Relaxed structures: Hf3Pd2Al7

One point defect at a time was put into Hf3Pd2Al7: Hf vacancy (20-fold site); Pd-on-Hf antisite (20-fold site); Hf vacancy (16-fold site). The perfect cell has 36 atoms. Its lattice was held, and the atoms relaxed.

Hf3Pd2Al7 (C2/m), relaxed in r2SCAN (VASP):
{"group": "C2/m", "cell": {"a": 9.09, "b": 5.248, "c": 8.836, "beta": 110.06}, "sites": [["Al", "2d", 0, 0.5, 0.5], ["Al", "4i", 0.086, 0.5, 0.2487], ["Al", "8j", 0.1687, 0.2453, 0.7514], ["Hf", "2a", 0, 0, 0], ["Hf", "4i", 0.1445, 0, 0.4335], ["Pd", "4i", 0.1656, 0.5, 0.9969]]}

Hf3Pd2Al7 (started in C2/m), relaxed in PBEsol (VASP) (doubtful: it relaxed to a cell whose proportions differ from the given one's by over 8%):
{"group": "R-3m", "cell": {"a": 5.236, "c": 24.845}, "sites": [["Al", "3b", 0, 0, 0.5], ["Al", "18h", 0.0064, 0.5032, 0.9172], ["Hf", "3a", 0, 0, 0], ["Hf", "6c", 0, 0, 0.1446], ["Pd", "6c", 0, 0, 0.3345]]}

A neutral Hf vacancy (20-fold site) in Hf3Pd2Al7 (C2/m), 36-atom cell, relaxed in r2SCAN (VASP):
{"group": "C2/m", "cell": {"a": 9.09, "b": 15.745, "c": 8.836, "beta": 110.06}, "sites": [["Al", "2d", 0, 0.5, 0.5], ["Al", "4h", 0, 0.1668, 0.5], ["Al", "4i", 0.0858, 0.5, 0.248], ["Al", "8j", 0.0853, 0.169, 0.2461], ["Al", "8j", 0.1673, 0.4143, 0.754], ["Al", "8j", 0.1685, 0.2517, 0.7522], ["Al", "8j", 0.1719, 0.0826, 0.7532], ["Hf", "4g", 0, 0.3335, 0], ["Hf", "4i", 0.1431, 0, 0.4323], ["Hf", "8j", 0.1452, 0.3337, 0.4348], ["Pd", "4i", 0.1633, 0.5, 0.9969], ["Pd", "8j", 0.1668, 0.1679, 0.9965]]}

A neutral Hf vacancy (20-fold site) in Hf3Pd2Al7 (C2/m), 36-atom cell, relaxed in PBEsol (VASP) (doubtful: it relaxed to a cell whose proportions differ from the given one's by over 8%):
{"group": "C2/m", "cell": {"a": 9.069, "b": 15.707, "c": 8.816, "beta": 110.05}, "sites": [["Al", "2d", 0, 0.5, 0.5], ["Al", "4h", 0, 0.1663, 0.5], ["Al", "4i", 0.0862, 0.5, 0.2484], ["Al", "8j", 0.0851, 0.1688, 0.2456], ["Al", "8j", 0.1679, 0.4144, 0.7545], ["Al", "8j", 0.1685, 0.2518, 0.7517], ["Al", "8j", 0.1718, 0.0824, 0.7542], ["Hf", "4g", 0, 0.3335, 0], ["Hf", "4i", 0.1438, 0, 0.4338], ["Hf", "8j", 0.1452, 0.3336, 0.4352], ["Pd", "4i", 0.1621, 0.5, 0.9963], ["Pd", "8j", 0.1672, 0.1684, 0.9963]]}

A neutral Pd-on-Hf antisite (20-fold site) in Hf3Pd2Al7 (C2/m), 36-atom cell, relaxed in r2SCAN (VASP):
36
Lattice="-2.6241 -1.515 -8.3002 -7.8723 4.5451 0 0 9.0902 0" pbc="T T T"
Hf -5.258 3.034 -8.284
Pd -2.636 4.549 -8.286
Pd -7.88 4.55 -8.289
Hf -7.881 7.578 -8.284
Pd -5.259 9.092 -8.286
Pd -2.636 1.515 -8.227
Pd -5.253 6.066 -8.229
Pd -7.886 10.609 -8.227
Al -3.993 0.779 -6.202
Al -7.844 3.063 -6.212
Al -2.633 3.059 -6.217
Al -9.15 5.324 -6.212
Al -6.59 5.295 -6.225
Al -3.936 5.258 -6.203
Al -5.295 7.611 -6.203
Al -9.202 9.801 -6.202
Al -6.548 9.84 -6.217
Hf -5.255 3.031 -4.65
Hf -7.883 7.583 -4.65
Hf -2.638 7.576 -4.675
Al -2.635 1.529 -4.112
Al -5.266 6.059 -4.111
Al -7.874 10.602 -4.112
Hf -7.889 4.545 -3.622
Hf -2.635 4.554 -3.573
Hf -5.254 9.09 -3.573
Al -3.969 2.294 -2.01
Al -1.309 2.313 -2.008
Al -5.245 4.518 -2.007
Al -6.59 6.848 -2.007
Al -3.922 6.835 -2.018
Al -1.356 6.821 -2.015
Al -7.878 9.065 -2.01
Al -2.651 9.065 -2.015
Al -6.532 11.359 -2.008
Pd -7.896 4.54 -0.954

A neutral Pd-on-Hf antisite (20-fold site) in Hf3Pd2Al7 (C2/m), 36-atom cell, relaxed in PBEsol (VASP) (doubtful: it relaxed to a cell whose proportions differ from the given one's by over 8%):
36
Lattice="-2.6179 -1.5115 -8.2817 -7.8537 4.5344 0 0 9.0687 0" pbc="T T T"
Hf -5.245 3.027 -8.261
Pd -7.859 4.54 -8.276
Pd -2.629 4.535 -8.272
Hf -7.863 7.56 -8.261
Pd -5.248 9.072 -8.272
Pd -2.63 1.514 -8.209
Pd -5.243 6.051 -8.21
Pd -7.866 10.582 -8.209
Al -3.982 0.773 -6.194
Al -7.83 3.056 -6.204
Al -2.626 3.052 -6.204
Al -3.925 5.248 -6.194
Al -9.13 5.307 -6.204
Al -6.576 5.281 -6.211
Al -5.279 7.593 -6.194
Al -9.183 9.782 -6.194
Al -6.531 9.817 -6.204
Hf -2.631 7.559 -4.655
Hf -5.243 3.023 -4.638
Hf -7.865 7.565 -4.638
Al -2.627 1.522 -4.103
Al -5.253 6.045 -4.102
Al -7.857 10.58 -4.103
Hf -7.869 4.535 -3.614
Hf -2.629 4.542 -3.57
Hf -5.242 9.069 -3.57
Al -3.96 2.289 -2.007
Al -1.304 2.305 -2
Al -5.236 4.507 -2
Al -6.576 6.829 -2
Al -3.911 6.82 -2.013
Al -1.352 6.808 -2.006
Al -7.859 9.042 -2.007
Al -2.642 9.042 -2.006
Al -6.517 11.335 -2
Pd -7.877 4.53 -0.935

A neutral Hf vacancy (16-fold site) in Hf3Pd2Al7 (C2/m), 36-atom cell, relaxed in r2SCAN (VASP):
35
Lattice="-2.6241 -1.515 -8.3002 -7.8723 4.5451 0 0 9.0902 0" pbc="T T T"
Pd -2.622 1.465 -8.264
Pd -7.915 10.632 -8.264
Hf -5.246 3.045 -8.231
Pd -5.205 6.085 -8.24
Hf -7.858 7.57 -8.231
Al -2.621 3.052 -6.257
Al -6.582 5.29 -6.252
Al -6.539 9.84 -6.257
Al -3.986 0.783 -6.23
Al -7.826 3.061 -6.226
Al -3.921 5.249 -6.224
Al -9.135 5.327 -6.226
Al -5.287 7.615 -6.224
Al -9.187 9.792 -6.23
Hf -5.244 3.032 -4.695
Hf -7.868 7.578 -4.695
Al -2.633 1.569 -4.141
Al -5.282 6.041 -4.144
Al -7.83 10.571 -4.141
Hf -7.915 4.521 -3.604
Hf -2.621 4.588 -3.61
Hf -5.21 9.072 -3.61
Al -1.302 2.317 -2.07
Al -5.269 4.512 -2.074
Al -6.599 6.816 -2.074
Al -6.517 11.35 -2.07
Al -3.949 2.315 -2.037
Al -3.926 6.824 -2.003
Al -1.336 6.81 -2.046
Al -7.842 9.058 -2.037
Al -2.643 9.073 -2.046
Hf -7.892 4.534 -0.339
Pd -2.612 1.521 -0.022
Pd -5.28 6.042 -0.019
Pd -7.861 10.613 -0.022

A neutral Hf vacancy (16-fold site) in Hf3Pd2Al7 (C2/m), 36-atom cell, relaxed in PBEsol (VASP) (doubtful: it relaxed to a cell whose proportions differ from the given one's by over 8%):
35
Lattice="-2.6179 -1.5115 -8.2817 -7.8537 4.5344 0 0 9.0687 0" pbc="T T T"
Pd -2.615 1.464 -8.246
Hf -5.234 3.039 -8.213
Pd -5.195 6.07 -8.223
Hf -7.839 7.551 -8.213
Pd -7.894 10.606 -8.246
Al -3.974 0.777 -6.219
Al -2.614 3.045 -6.246
Al -7.814 3.054 -6.212
Al -3.91 5.24 -6.213
Al -9.116 5.309 -6.212
Al -6.567 5.277 -6.24
Al -5.271 7.597 -6.213
Al -9.168 9.773 -6.219
Al -6.523 9.817 -6.246
Hf -5.231 3.025 -4.684
Hf -7.85 7.561 -4.684
Al -2.627 1.562 -4.132
Al -5.267 6.028 -4.135
Al -7.814 10.546 -4.132
Hf -7.89 4.513 -3.591
Hf -2.615 4.57 -3.604
Hf -5.204 9.054 -3.604
Al -1.298 2.313 -2.063
Al -5.256 4.502 -2.068
Al -6.583 6.8 -2.068
Al -6.5 11.322 -2.063
Al -3.94 2.31 -2.031
Al -3.915 6.808 -1.999
Al -1.335 6.795 -2.043
Al -7.823 9.036 -2.031
Al -2.637 9.049 -2.043
Hf -7.872 4.524 -0.32
Pd -2.606 1.516 -0.025
Pd -5.268 6.027 -0.021
Pd -7.843 10.588 -0.025
